Cs2NbBr2I4 (C2/m)

The starting structure is a calculated one from the Alexandria database (agm004565412).

Method
We optimised the atoms and lattice with plane-wave r2SCAN in VASP, keeping the symmetry. We then ran TASK (VASP) on the result. For comparison we relaxed it with PBEsol (VASP) and the machine-learned potential PET-OMat-S.

Computing times, on virtual CPUs of a shared Intel Xeon server
Method | k-points | One run
r2SCAN (VASP) | 5×5×5 | not given
r2SCAN (GPAW) | 5×5×5 | 5.3 min on 8 CPUs
PBEsol (VASP) | 5×5×5 | not given
TASK (VASP) | 5×5×5 | not given
PET-OMat-S | n/a | under 1 s on 1 CPU
PBEsol+DMFT (w2dynamics) | 6×6×6 | not given
One run is the wall time to compute the 9-atom cell from scratch, at fixed geometry with those k-points, plus any analysis of its bands, orbitals and charges, which differs between methods. DMFT's k-points and times are for primitive cells, which can have fewer atoms, and one run covers its bands and all the iterations of its loop.

The formation energy's elemental references include the Br2 molecule and the I2 molecule. TASK is a meta-GGA for band gaps, whose exchange depends strongly on the kinetic energy density, with LDA correlation. The density of states is a broadened average over interpolated bands, and can be 20% or more from the value at the Fermi level itself.

Structure
The crystal is monoclinic (C2/m). Its primitive cell in extended XYZ format, in Å:
9
Lattice="6.8706 -4.0656 0.0029 6.8706 4.0656 0.0029 -0.8288 0 6.7244" pbc="T T T"
Br 1.298 0 5.334
Br 11.614 0 1.396
Nb 0 0 0
I 7.973 -2.071 1.681
I 4.94 2.071 5.049
I 4.94 -2.071 5.049
I 7.973 2.071 1.681
Cs 4.545 0 1.529
Cs 8.368 0 5.201

Properties
Property | r2SCAN | PBEsol | PET-OMat-S | TASK
Formation energy (eV/atom) | −1.402 | −1.258 | −1.230 | n/a
Volume per atom (Å³) | 41.74 | 38.62 | 44.88 | n/a
Bulk modulus (GPa) | n/a | n/a | 6 | n/a
Density of states at E_F (states/eV per atom) | 1.05 | 0.99 | n/a | 0.70
Highest phonon at Γ (cm⁻¹) | n/a | 234 | 230 | n/a

It has no band gap in r2SCAN, and the states at the Fermi level are mainly Nb d. Dynamical mean-field theory (PBEsol+DMFT in w2dynamics; U = 3.1 eV and J = 0.48 eV on Nb d; a static U of 3 eV on Br p and 3 eV on I p) describes the paramagnet at 600 K. Such results depend on U and J, and some true Mott insulators stay metals. The paramagnet is a bad metal, in which d electrons of Nb scatter too strongly to form quasiparticles, so it has no mass enhancement. It has unscreened d moments of up to 1.0 μB.

Stability
At 0 K, PBEsol finds no imaginary vibration at the zone centre.